Computed properties of Bi2Sb2S3Te3 (Cm)

The starting structure is that of BiSbTe3 (R3m), with 1/2 of the Te replaced by S in one ordered arrangement.

How was it computed?
Structure relaxed by PBE+D3(BJ) in the program VASP. Also run on that structure: the hybrid HSE06 (VASP). Relaxed separately: the machine-learned potential PET-OMat-S+D3(BJ).

Computing times, on virtual CPUs of a shared server
Method | k-points | One run
PBE+D3(BJ) (VASP) | 6×4×6 | 4.8 min on 2 CPUs
SCAN (VASP) | 6×4×6 | 6.7 min on 2 CPUs
HSE06 (VASP) | 3×2×3 | 6.1 min on 2 CPUs
PET-OMat-S+D3(BJ) | n/a | under 1 s on 1 CPU
One run is the wall time to compute the 10-atom cell from scratch, at fixed geometry with those k-points, plus any analysis of its bands, orbitals and charges, which differs between methods.

Spin-orbit coupling is left out of the properties listed below, though the crystal holds Bi, Sb and Te. The formation energy's elemental references include the S8 molecule.

Where are the atoms?
Monoclinic, Cm (No. 8), with a = 19.410 Å, b = 4.141 Å, c = 7.169 Å, β = 96.3°
S 2a (0.0043, 0, 0.999), 2a (0.3223, 0, 0.110), 2a (0.6720, 0, 0.889)
Sb 2a (0.5967, 0, 0.172), 2a (0.1014, 0, 0.713)
Te 2a (0.1850, 0, 0.378), 2a (0.5032, 0, 0.500), 2a (0.8122, 0, 0.623)
Bi 2a (0.8951, 0, 0.289), 2a (0.4079, 0, 0.826)

What does the calculation predict?
Property | Method and value
Band gap (eV) | PBE+D3(BJ) gives 0.10, HSE06 gives 0.34
Formation energy (eV/atom) | PBE+D3(BJ) gives −0.262, PET-OMat-S+D3(BJ) gives −0.268
Volume per atom (Å³) | PBE+D3(BJ) gives 28.64, PET-OMat-S+D3(BJ) gives 28.82
Bulk modulus (GPa) | PET-OMat-S+D3(BJ) gives 32

The PBE+D3(BJ) gap is so narrow that the bands may be crossed or inverted.

What is known of its stability?
At 0 K, PET-OMat-S+D3(BJ) finds no imaginary vibration in a supercell of 80 atoms.